HfSn3S6Se2 (P3m1)

The starting structure is that of SnS2 (P6_3mc), with 1/4 of the S replaced by Se and 1/4 of the Sn replaced by Hf in one ordered arrangement.

HSE06+D3: hybrid DFT (VASP), gave the structure
r2SCAN+D3(BJ): meta-GGA DFT (VASP), relaxed for itself

Computing times, on virtual CPUs of a shared Intel Xeon server
Method | k-points | One run
HSE06+D3 (VASP) | 4×4×1 | 3.2 min on 16 CPUs
r2SCAN+D3(BJ) (VASP) | 8×8×1 | 4 min on 1 CPU
r2SCAN+rVV10 (VASP) | 8×8×1 | 22 min on 1 CPU
HSE03 (VASP) | 4×4×1 | 3.8 min on 8 CPUs
One run is the wall time to compute the 12-atom cell from scratch, at fixed geometry with those k-points, plus any analysis of its bands, orbitals and charges, which differs between methods. Semilocal runs correct the energies, forces and stresses of HSE06+D3 (VASP) for a coarse k-mesh, and a single run's time leaves them out.

The formation energy's elemental references include the S8 molecule. HSE06+D3 (VASP): In tests on layered crystals, this functional mostly had a layer's own lattice within 1%, but put the layers 2 to 3% too far apart. The HSE06+D3 k-mesh is coarse, which can put its gap about 0.05 eV off.

Band gap (eV): HSE06+D3 gives 1.21, r2SCAN+D3(BJ) gives 0.72
Formation energy (eV/atom): r2SCAN+D3(BJ) gives −0.863
Volume per atom (Å³): HSE06+D3 gives 24.18, r2SCAN+D3(BJ) gives 23.68

In HSE06+D3 the gap is indirect; the conduction edge is mainly Sn s and S p. Rev-vdW-DF2 in the program VASP disagrees on the band gap, giving 0.27 eV. LDA in the program GPAW disagrees on the band gap, giving 0.34 eV.

At 0 K, the machine-learned potential PET-OMAD-S+D3(BJ) finds no imaginary vibration in a supercell of 48 atoms.

data_HfSn3S6Se2
_symmetry_space_group_name_H-M 'P3m1'
_symmetry_Int_Tables_number 156
_cell_length_a 3.681
_cell_length_b 3.681
_cell_length_c 24.728
_cell_angle_alpha 90
_cell_angle_beta 90
_cell_angle_gamma 120
loop_
_atom_site_label
_atom_site_fract_x
_atom_site_fract_y
_atom_site_fract_z
S1 0 0 0.375
S2 0.3333 0.6667 0.2587
S3 0 0 0.866
S4 0.6667 0.3333 0.6199
S5 0.3333 0.6667 0.5064
S6 0.3333 0.6667 0.7496
Se1 0.6667 0.3333 0.1272
Se2 0.3333 0.6667 0.9973
Sn1 0.6667 0.3333 0.3169
Sn2 0 0 0.0623
Sn3 0.6667 0.3333 0.8078
Hf1 0 0 0.5631